Relaxed structures: ZnIr2Te4

In ZnIr2Te4, one Zn atom in 4 was replaced by Ga or In. All runs used one cell of 28 atoms, in which the atoms and the lattice relaxed.

ZnIr2Te4 (I41/amd), relaxed in r2SCAN:
{"group": "I4_1/amd", "origin": 2, "cell": {"a": 7.954, "c": 11.253}, "sites": [["Ir", "8c", 0, 0, 0], ["Te", "16h", 0, 0.0278, 0.764], ["Zn", "4b", 0, 0.25, 0.375]]}

ZnIr2Te4 (I41/amd), relaxed in PBEsol:
{"group": "I4_1/amd", "origin": 2, "cell": {"a": 7.904, "c": 11.186}, "sites": [["Ir", "8c", 0, 0, 0], ["Te", "16h", 0, 0.0285, 0.7644], ["Zn", "4b", 0, 0.25, 0.375]]}

Ga substituting for Zn in ZnIr2Te4 (I41/amd), 1 in 4, relaxed in r2SCAN:
{"group": "P-4m2", "cell": {"a": 7.989, "c": 11.303}, "sites": [["Ga", "1d", 0, 0, 0.5], ["Ir", "4j", 0, 0.2501, 0.1241], ["Ir", "4k", 0.2511, 0.5, 0.3747], ["Te", "4j", 0, 0.221, 0.889], ["Te", "4j", 0, 0.2829, 0.3577], ["Te", "4k", 0.222, 0.5, 0.1384], ["Te", "4k", 0.2783, 0.5, 0.6103], ["Zn", "1b", 0.5, 0.5, 0], ["Zn", "2g", 0, 0.5, 0.7498]]}

Ga substituting for Zn in ZnIr2Te4 (I41/amd), 1 in 4, relaxed in PBEsol:
{"group": "P-4m2", "cell": {"a": 7.943, "c": 11.237}, "sites": [["Ga", "1d", 0, 0, 0.5], ["Ir", "4j", 0, 0.2501, 0.124], ["Ir", "4k", 0.2513, 0.5, 0.3746], ["Te", "4j", 0, 0.2201, 0.8894], ["Te", "4j", 0, 0.2839, 0.3572], ["Te", "4k", 0.2212, 0.5, 0.1387], ["Te", "4k", 0.2791, 0.5, 0.6098], ["Zn", "1b", 0.5, 0.5, 0], ["Zn", "2g", 0, 0.5, 0.7499]]}

In substituting for Zn in ZnIr2Te4 (I41/amd), 1 in 4, relaxed in r2SCAN:
{"group": "P-4m2", "cell": {"a": 8.022, "c": 11.362}, "sites": [["In", "1d", 0, 0, 0.5], ["Ir", "4j", 0, 0.2509, 0.1223], ["Ir", "4k", 0.252, 0.5, 0.373], ["Te", "4j", 0, 0.2198, 0.8886], ["Te", "4j", 0, 0.2887, 0.3529], ["Te", "4k", 0.2224, 0.5, 0.1366], ["Te", "4k", 0.2783, 0.5, 0.609], ["Zn", "1b", 0.5, 0.5, 0], ["Zn", "2g", 0, 0.5, 0.7489]]}

In substituting for Zn in ZnIr2Te4 (I41/amd), 1 in 4, relaxed in PBEsol:
{"group": "P-4m2", "cell": {"a": 7.98, "c": 11.278}, "sites": [["In", "1d", 0, 0, 0.5], ["Ir", "4j", 0, 0.2508, 0.1223], ["Ir", "4k", 0.2523, 0.5, 0.3728], ["Te", "4j", 0, 0.2184, 0.8888], ["Te", "4j", 0, 0.2898, 0.3528], ["Te", "4k", 0.2212, 0.5, 0.1367], ["Te", "4k", 0.2795, 0.5, 0.6087], ["Zn", "1b", 0.5, 0.5, 0], ["Zn", "2g", 0, 0.5, 0.7491]]}
